NiAsS3 (C2/m)

This crystal was built from NiPS3 (C2/m) by replacing P by As.

VASP relaxed the cell in rev-vdW-DF2, with PBE PAW potentials (S, Ni, As), a 450 eV cutoff, Gaussian smearing of 0.1 eV. That geometry also served for r2SCAN+rVV10 (VASP).

Computing times, on virtual CPUs of a shared server
Method | k-points | One run
rev-vdW-DF2 (VASP) | 6×6×5 | 1.9 min on 4 CPUs
r2SCAN+rVV10 (VASP) | 6×6×5 | 9.2 min on 6 CPUs
One run is the wall time to compute the 10-atom cell from scratch, at fixed geometry with those k-points, plus any analysis of its bands, orbitals and charges, which differs between methods.

The cell's proportions changed by 24% as it relaxed. A machine-learned potential finds that this structure, once disturbed, distorts and gains at least 15 meV per atom. The density of states is a broadened average over interpolated bands, and can be 20% or more from the value at the Fermi level itself. The properties listed below are for a state with no moment on Ni. The formation energy's elemental references include the S8 molecule.

The crystal is monoclinic (C2/m). Its primitive cell in extended XYZ format, in Å:
10
Lattice="-5.1029 -0.9291 3.0721 5.1029 -0.9291 3.0721 0 5.9382 -0.3739" pbc="T T T"
As 0 1.207 0.417
As 0 2.873 5.353
S 1.988 0.865 1.649
S 1.988 3.215 4.121
S 0 3.916 1.795
S 0 0.164 3.975
S -1.988 0.865 1.649
S -1.988 3.215 4.121
Ni 1.747 -0.929 3.072
Ni -1.747 -0.929 3.072

Property | Method and value
Formation energy (eV/atom) | rev-vdW-DF2 gives −0.197
Volume per atom (Å³) | rev-vdW-DF2 gives 18.26
Density of states at E_F (states/eV per atom) | rev-vdW-DF2 gives 0.54, r2SCAN+rVV10 gives 0.45

It has no band gap in rev-vdW-DF2, and the states at the Fermi level are mainly S p and Ni d.